Relaxed structures: LaRhSb2

The outermost plane of La on both faces of a (100) film of LaRhSb2 was replaced by Ce, Sm or Lu. The film has 24 atoms in its cell. They relaxed, at the in-plane lattice that an earlier step gave it.

A (100) film of LaRhSb2, about 13 Å thick (on the ordered crystal's own axes), relaxed in PBEsol:
24
Lattice="4.3506 0 0 0 10.2338 0 0 0 23.8796" pbc="T T F"
Sb 0 1.15 6.273
Sb 2.175 5.294 6.51
La 0 7.981 6.53
Rh 2.175 10.183 6.838
La 2.175 2.524 8.443
Sb 0 5.243 8.489
Rh 0 10.192 8.714
Sb 2.175 8.633 8.851
Sb 0 1.506 10.807
Rh 2.175 0.027 10.905
Sb 2.175 5.104 10.87
La 0 7.653 10.944
La 2.175 2.581 12.936
Sb 0 5.13 13.01
Rh 0 10.207 12.975
Sb 2.175 8.728 13.073
Sb 0 1.6 15.029
Rh 2.175 0.042 15.165
Sb 2.175 4.991 15.391
La 0 7.71 15.437
Rh 0 0.051 17.041
La 2.175 2.253 17.349
Sb 0 4.939 17.37
Sb 2.175 9.084 17.606

A (100) film of LaRhSb2, about 13 Å thick (on the ordered crystal's own axes), relaxed in r2SCAN:
24
Lattice="4.3506 0 0 0 10.2338 0 0 0 23.8796" pbc="T T F"
Sb 0 1.155 6.117
Sb 2.175 5.29 6.355
La 0 7.98 6.39
Rh 2.175 10.204 6.709
La 2.175 2.547 8.355
Sb 0 5.257 8.369
Rh 0 0.019 8.615
Sb 2.175 8.706 8.764
Sb 0 1.474 10.784
Rh 2.175 0.018 10.89
Sb 2.175 5.093 10.853
La 0 7.647 10.896
La 2.175 2.587 12.984
Sb 0 5.141 13.027
Rh 0 10.216 12.99
Sb 2.175 8.76 13.096
Sb 0 1.528 15.116
Rh 2.175 10.214 15.265
Sb 2.175 4.977 15.51
La 0 7.686 15.525
Rh 0 0.03 17.171
La 2.175 2.254 17.49
Sb 0 4.944 17.525
Sb 2.175 9.079 17.763

A (100) film of LaRhSb2, about 13 Å thick (on the ordered crystal's own axes), with Ce for the outermost La, spin-polarized, relaxed in PBEsol:
24
Lattice="4.3506 0 0 0 10.2338 0 0 0 24.3299" pbc="T T F"
Sb 0 1.093 6.523
Sb 2.175 5.465 6.715
Ce 0 7.986 6.851
Rh 2.175 10.098 7.092
La 2.175 2.563 8.638
Sb 0 5.254 8.74
Rh 0 10.132 8.949
Sb 2.175 8.565 9.118
Sb 0 1.501 11.003
Sb 2.175 5.107 11.028
Rh 2.175 0.014 11.135
La 0 7.618 11.223
La 2.175 2.615 13.107
Rh 0 10.22 13.195
Sb 0 5.127 13.302
Sb 2.175 8.733 13.327
Sb 0 1.669 15.212
Rh 2.175 0.102 15.381
Sb 2.175 4.98 15.59
La 0 7.671 15.692
Rh 0 0.136 17.238
Ce 2.175 2.248 17.479
Sb 0 4.769 17.614
Sb 2.175 9.14 17.807

A (100) film of LaRhSb2, about 13 Å thick (on the ordered crystal's own axes), with Ce for the outermost La, spin-polarized, relaxed in r2SCAN (doubtful):
24
Lattice="4.3506 0 0 0 10.2338 0 0 0 24.3299" pbc="T T F"
Sb 0 1.129 6.342
Sb 2.175 5.321 6.586
Ce 0 7.976 6.67
Rh 2.175 10.171 6.932
La 2.175 2.542 8.571
Sb 0 5.255 8.603
Rh 0 10.225 8.838
Sb 2.175 8.694 8.996
Sb 0 1.476 11.002
Rh 2.175 0.015 11.11
Sb 2.175 5.093 11.073
La 0 7.644 11.139
La 2.175 2.589 13.191
Rh 0 10.219 13.219
Sb 0 5.141 13.257
Sb 2.175 8.758 13.328
Sb 0 1.54 15.333
Rh 2.175 0.009 15.492
Sb 2.175 4.979 15.727
La 0 7.692 15.759
Rh 0 0.062 17.398
Ce 2.175 2.258 17.66
Sb 0 4.913 17.744
Sb 2.175 9.104 17.988

A (100) film of LaRhSb2, about 13 Å thick (on the ordered crystal's own axes), with Sm for the outermost La, spin-polarized, relaxed in PBEsol:
24
Lattice="4.3506 0 0 0 10.2338 0 0 0 24.3299" pbc="T T F"
Sb 0 1.149 6.531
Sm 0 7.95 6.743
Sb 2.175 5.316 6.763
Rh 2.175 10.205 7.087
La 2.175 2.54 8.664
Sb 0 5.255 8.727
Rh 0 10.164 8.966
Sb 2.175 8.622 9.053
Sb 0 1.499 11.022
Rh 2.175 0.004 11.118
Sb 2.175 5.104 11.116
La 0 7.666 11.169
La 2.175 2.568 13.161
Sb 0 5.13 13.214
Rh 0 10.229 13.212
Sb 2.175 8.734 13.308
Sb 0 1.612 15.277
Rh 2.175 0.07 15.364
Sb 2.175 4.978 15.603
La 0 7.694 15.666
Rh 0 0.029 17.243
Sm 2.175 2.284 17.587
Sb 0 4.918 17.567
Sb 2.175 9.084 17.799

A (100) film of LaRhSb2, about 13 Å thick (on the ordered crystal's own axes), with Lu for the outermost La, relaxed in PBEsol:
24
Lattice="4.3506 0 0 0 10.2338 0 0 0 24.3299" pbc="T T F"
Sb 0 0.955 6.458
Sb 2.175 5.488 6.701
Lu 0 7.96 7.034
Rh 2.175 10.009 7.075
La 2.175 2.498 8.584
Sb 0 5.252 8.722
Rh 0 10.129 8.947
Sb 2.175 8.573 9.146
Sb 0 1.501 10.998
Rh 2.175 0.023 11.134
Sb 2.175 5.101 11.058
La 0 7.627 11.219
La 2.175 2.607 13.111
Rh 0 10.211 13.196
Sb 0 5.132 13.272
Sb 2.175 8.733 13.332
Sb 0 1.661 15.184
Rh 2.175 0.105 15.383
Sb 2.175 4.982 15.608
La 0 7.736 15.746
Rh 0 0.225 17.255
Lu 2.175 2.274 17.296
Sb 0 4.746 17.629
Sb 2.175 9.279 17.872

A (100) film of LaRhSb2, about 13 Å thick (on the ordered crystal's own axes), with Lu for the outermost La, relaxed in r2SCAN:
24
Lattice="4.3506 0 0 0 10.2338 0 0 0 24.3299" pbc="T T F"
Sb 0 0.923 6.287
Sb 2.175 5.492 6.544
Lu 0 7.945 6.929
Rh 2.175 10.021 6.958
La 2.175 2.519 8.462
Sb 0 5.256 8.615
Rh 0 10.188 8.848
Sb 2.175 8.642 9.068
Sb 0 1.466 10.977
Sb 2.175 5.081 11.019
Rh 2.175 0.016 11.119
La 0 7.605 11.177
La 2.175 2.629 13.153
Rh 0 10.218 13.211
Sb 0 5.153 13.311
Sb 2.175 8.767 13.353
Sb 0 1.592 15.262
Rh 2.175 0.046 15.482
Sb 2.175 4.978 15.715
La 0 7.715 15.867
Rh 0 0.213 17.372
Lu 2.175 2.289 17.401
Sb 0 4.742 17.786
Sb 2.175 9.311 18.043
